AgPTe3 (C2/m)

AgPTe3 was derived from AgPS3 (C2/m) by replacing S by Te.

How was it computed?
Structure relaxed by PBE in the program VASP. Also run on that structure: r2SCAN (GPAW). Relaxed separately: the machine-learned potential PET-OMat-S.

Computing times, on virtual CPUs of a shared server
Method | k-points | One run
PBE (VASP) | 6×6×5 | not given
r2SCAN (GPAW) | 6×6×5 | 6 min on 8 CPUs
PET-OMat-S | n/a | under 1 s on 1 CPU
One run is the wall time to compute the 10-atom cell from scratch, at fixed geometry with those k-points, plus any analysis of its bands, orbitals and charges, which differs between methods.

An atom moved by 1.0 Å as the cell relaxed, so its bonds may not be those that it was built with. The cell's proportions changed by 40% as it relaxed. The density of states is a broadened average over interpolated bands, and can be 20% or more from the value at the Fermi level itself. The formation energy's elemental references include orthorhombic P.

Where are the atoms?
data_AgPTe3
_symmetry_space_group_name_H-M 'C2/m'
_symmetry_Int_Tables_number 12
_cell_length_a 11.991
_cell_length_b 7.883
_cell_length_c 7.299
_cell_angle_alpha 90
_cell_angle_beta 120.67
_cell_angle_gamma 90
loop_
_atom_site_label
_atom_site_fract_x
_atom_site_fract_y
_atom_site_fract_z
P1 0.3395 0 0.4178
Te1 0.2746 0 0.7142
Te2 0 0.255 0.5
Te3 0.1683 0 0.0343
Ag1 0 0.2839 0

What does the calculation predict?
Method | Formation energy (eV/atom) | Volume per atom (Å³) | Density of states within 0.4 eV of E_F (states/eV per atom)
PBE | 0.093 | 29.67 | 0.24
PET-OMat-S | 0.081 | 29.72 | n/a
r2SCAN | n/a | n/a | 0.18

It has no band gap in PBE, and the states at the Fermi level are mainly Te p.

What is known of its stability?
At 0 K, local-orbital PBE+D3 in the program CP2K finds no imaginary vibration at the zone centre, though PET-OMat-S finds it unstable against strain. In PBE it is unstable against its elements.